Relaxed structures: Cr3Nb3C4

In Cr3Nb3C4 at 5 GPa, every Nb atom was replaced by V, Hf or Ta. Each began in the structure of Cr3Nb3C4, and the atoms and the lattice relaxed at 5 GPa within its symmetry.

Cr3V3C4 (P-3m1), at 5 GPa, relaxed in PBEsol (VASP):
{"group": "P-3m1", "cell": {"a": 2.884, "c": 13.318}, "sites": [["C", "2d", "1/3", "2/3", 0.0895], ["C", "2d", "1/3", "2/3", 0.408], ["Cr", "1a", 0, 0, 0], ["Cr", "2d", "1/3", "2/3", 0.8403], ["V", "1b", 0, 0, 0.5], ["V", "2d", "1/3", "2/3", 0.67]]}

Cr3Hf3C4 (P-3m1), at 5 GPa, spin-polarized, relaxed in PBEsol (VASP):
{"group": "P-3m1", "cell": {"a": 3.104, "c": 14.4}, "sites": [["C", "2d", "1/3", "2/3", 0.0792], ["C", "2d", "1/3", "2/3", 0.4031], ["Cr", "1a", 0, 0, 0], ["Cr", "2d", "1/3", "2/3", 0.8667], ["Hf", "1b", 0, 0, 0.5], ["Hf", "2d", "1/3", "2/3", 0.6804]]}

Cr3Ta3C4 (P-3m1), at 5 GPa, spin-polarized, relaxed in PBEsol (VASP):
{"group": "P-3m1", "cell": {"a": 3.014, "c": 14.155}, "sites": [["C", "2d", "1/3", "2/3", 0.0823], ["C", "2d", "1/3", "2/3", 0.4058], ["Cr", "1a", 0, 0, 0], ["Cr", "2d", "1/3", "2/3", 0.8596], ["Ta", "1b", 0, 0, 0.5], ["Ta", "2d", "1/3", "2/3", 0.681]]}
